Relaxed structures: NaPdAu3C6N6

Hydrostatic pressure was applied to NaPdAu3C6N6. The atoms and the lattice relaxed at each pressure.

NaPdAu3C6N6 (P312), at 4 GPa, relaxed in r2SCAN (VASP):
{"group": "P312", "cell": {"a": 5.942, "c": 8.301}, "sites": [["Au", "3k", 0.3348, 0.1674, 0.5], ["C", "6l", 0.3348, 0.0372, 0.2812], ["N", "6l", 0.0413, 0.3711, 0.1517], ["Na", "1a", 0, 0, 0], ["Pd", "1c", "1/3", "2/3", 0]]}

NaPdAu3C6N6 (P312), at 4 GPa, relaxed in PBEsol (VASP):
{"group": "P312", "cell": {"a": 5.854, "c": 8.295}, "sites": [["Au", "3k", 0.3346, 0.1673, 0.5], ["C", "6l", 0.3354, 0.0356, 0.2825], ["N", "6l", 0.0435, 0.375, 0.1521], ["Na", "1a", 0, 0, 0], ["Pd", "1c", "1/3", "2/3", 0]]}

NaPdAu3C6N6 (P312), at 8 GPa, relaxed in r2SCAN (VASP):
{"group": "P312", "cell": {"a": 5.736, "c": 8.321}, "sites": [["Au", "3k", 0.334, 0.167, 0.5], ["C", "6l", 0.3363, 0.0409, 0.2806], ["N", "6l", 0.0311, 0.3668, 0.1496], ["Na", "1a", 0, 0, 0], ["Pd", "1c", "1/3", "2/3", 0]]}

NaPdAu3C6N6 (P312), at 8 GPa, relaxed in PBEsol (VASP):
{"group": "P312", "cell": {"a": 5.651, "c": 8.313}, "sites": [["Au", "3k", 0.3338, 0.1669, 0.5], ["C", "6l", 0.3371, 0.0397, 0.2818], ["N", "6l", 0.0329, 0.3708, 0.1498], ["Na", "1a", 0, 0, 0], ["Pd", "1c", "1/3", "2/3", 0]]}

NaPdAu3C6N6 (P312), at 12 GPa, relaxed in r2SCAN (VASP):
{"group": "P312", "cell": {"a": 5.59, "c": 8.317}, "sites": [["Au", "3k", 0.3336, 0.1668, 0.5], ["C", "6l", 0.3372, 0.0427, 0.2802], ["N", "6l", 0.0235, 0.3641, 0.1479], ["Na", "1a", 0, 0, 0], ["Pd", "1c", "1/3", "2/3", 0]]}

NaPdAu3C6N6 (P312), at 12 GPa, relaxed in PBEsol (VASP):
{"group": "P312", "cell": {"a": 5.516, "c": 8.306}, "sites": [["Au", "3k", 0.3335, 0.1667, 0.5], ["C", "6l", 0.3378, 0.0413, 0.2814], ["N", "6l", 0.0252, 0.3679, 0.1482], ["Na", "1a", 0, 0, 0], ["Pd", "1c", "1/3", "2/3", 0]]}

NaPdAu3C6N6 (P312), at 16 GPa, relaxed in r2SCAN (VASP):
{"group": "P312", "cell": {"a": 5.481, "c": 8.3}, "sites": [["Au", "3k", 0.3333, 0.1667, 0.5], ["C", "6l", 0.3375, 0.0431, 0.28], ["N", "6l", 0.0177, 0.3622, 0.1466], ["Na", "1a", 0, 0, 0], ["Pd", "1c", "1/3", "2/3", 0]]}

NaPdAu3C6N6 (P312), at 16 GPa, relaxed in PBEsol (VASP):
{"group": "P312", "cell": {"a": 5.413, "c": 8.287}, "sites": [["Au", "3k", 0.3332, 0.1666, 0.5], ["C", "6l", 0.3382, 0.0418, 0.2812], ["N", "6l", 0.0191, 0.3659, 0.1468], ["Na", "1a", 0, 0, 0], ["Pd", "1c", "1/3", "2/3", 0]]}
